Relaxed structures: ZrAuZn4

In ZrAuZn4, every Zr atom was replaced by Ti, Hf or Ta. Each began in the structure of ZrAuZn4, and the atoms and the lattice relaxed within its symmetry.

ZrAuZn4 (P6/mmm), relaxed in LDA (GPAW):
{"group": "P6/mmm", "cell": {"a": 4.202, "c": 5.918}, "sites": [["Au", "1b", 0, 0, 0.5], ["Zn", "4h", "1/3", "2/3", 0.2583], ["Zr", "1a", 0, 0, 0]]}

ZrAuZn4 (P6/mmm), relaxed in r2SCAN+SOC (our DFT code):
{"group": "P6/mmm", "cell": {"a": 4.281, "c": 6.013}, "sites": [["Au", "1b", 0, 0, 0.5], ["Zn", "4h", "1/3", "2/3", 0.2593], ["Zr", "1a", 0, 0, 0]]}

ZrAuZn4 (P6/mmm), relaxed in rMS-RPBEl (VASP):
{"group": "P6/mmm", "cell": {"a": 4.316, "c": 5.985}, "sites": [["Au", "1b", 0, 0, 0.5], ["Zn", "4h", "1/3", "2/3", 0.2565], ["Zr", "1a", 0, 0, 0]]}

TiAuZn4 (P6/mmm), relaxed in PBEsol (our DFT code):
{"group": "P6/mmm", "cell": {"a": 4.245, "c": 5.639}, "sites": [["Au", "1b", 0, 0, 0.5], ["Ti", "1a", 0, 0, 0], ["Zn", "4h", "1/3", "2/3", 0.2431]]}

TiAuZn4 (P6/mmm), relaxed in LDA (GPAW):
{"group": "P6/mmm", "cell": {"a": 4.184, "c": 5.6}, "sites": [["Au", "1b", 0, 0, 0.5], ["Ti", "1a", 0, 0, 0], ["Zn", "4h", "1/3", "2/3", 0.2424]]}

TiAuZn4 (P6/mmm), relaxed in r2SCAN+SOC (our DFT code):
{"group": "P6/mmm", "cell": {"a": 4.265, "c": 5.673}, "sites": [["Au", "1b", 0, 0, 0.5], ["Ti", "1a", 0, 0, 0], ["Zn", "4h", "1/3", "2/3", 0.2427]]}

TiAuZn4 (P6/mmm), relaxed in rMS-RPBEl (VASP):
{"group": "P6/mmm", "cell": {"a": 4.299, "c": 5.687}, "sites": [["Au", "1b", 0, 0, 0.5], ["Ti", "1a", 0, 0, 0], ["Zn", "4h", "1/3", "2/3", 0.2435]]}

HfAuZn4 (P6/mmm), relaxed in LDA (GPAW):
{"group": "P6/mmm", "cell": {"a": 4.214, "c": 5.824}, "sites": [["Au", "1b", 0, 0, 0.5], ["Hf", "1a", 0, 0, 0], ["Zn", "4h", "1/3", "2/3", 0.2531]]}

TaAuZn4 (P6/mmm), relaxed in PBEsol (our DFT code):
{"group": "P6/mmm", "cell": {"a": 4.211, "c": 5.818}, "sites": [["Au", "1b", 0, 0, 0.5], ["Ta", "1a", 0, 0, 0], ["Zn", "4h", "1/3", "2/3", 0.242]]}

TaAuZn4 (P6/mmm), relaxed in LDA (GPAW):
{"group": "P6/mmm", "cell": {"a": 4.153, "c": 5.786}, "sites": [["Au", "1b", 0, 0, 0.5], ["Ta", "1a", 0, 0, 0], ["Zn", "4h", "1/3", "2/3", 0.2423]]}

TaAuZn4 (P6/mmm), relaxed in r2SCAN+SOC (our DFT code):
{"group": "P6/mmm", "cell": {"a": 4.228, "c": 5.855}, "sites": [["Au", "1b", 0, 0, 0.5], ["Ta", "1a", 0, 0, 0], ["Zn", "4h", "1/3", "2/3", 0.2409]]}

TaAuZn4 (P6/mmm), relaxed in rMS-RPBEl (VASP):
{"group": "P6/mmm", "cell": {"a": 4.262, "c": 5.808}, "sites": [["Au", "1b", 0, 0, 0.5], ["Ta", "1a", 0, 0, 0], ["Zn", "4h", "1/3", "2/3", 0.2427]]}

TiAuZn4 (P6/mmm), held on the lattice of ZrAuZn4, relaxed in r2SCAN (our DFT code):
{"group": "P6/mmm", "cell": {"a": 4.283, "c": 6.026}, "sites": [["Au", "1b", 0, 0, 0.5], ["Ti", "1a", 0, 0, 0], ["Zn", "4h", "1/3", "2/3", 0.2387]]}

TiAuZn4 (P6/mmm), held on the lattice of ZrAuZn4, relaxed in PBEsol (our DFT code):
{"group": "P6/mmm", "cell": {"a": 4.261, "c": 5.961}, "sites": [["Au", "1b", 0, 0, 0.5], ["Ti", "1a", 0, 0, 0], ["Zn", "4h", "1/3", "2/3", 0.242]]}

TiAuZn4 (P6/mmm), held on the lattice of ZrAuZn4, relaxed in LDA (GPAW):
{"group": "P6/mmm", "cell": {"a": 4.202, "c": 5.918}, "sites": [["Au", "1b", 0, 0, 0.5], ["Ti", "1a", 0, 0, 0], ["Zn", "4h", "1/3", "2/3", 0.2414]]}

TiAuZn4 (P6/mmm), held on the lattice of ZrAuZn4, relaxed in r2SCAN+SOC (our DFT code):
{"group": "P6/mmm", "cell": {"a": 4.281, "c": 6.012}, "sites": [["Au", "1b", 0, 0, 0.5], ["Ti", "1a", 0, 0, 0], ["Zn", "4h", "1/3", "2/3", 0.2404]]}
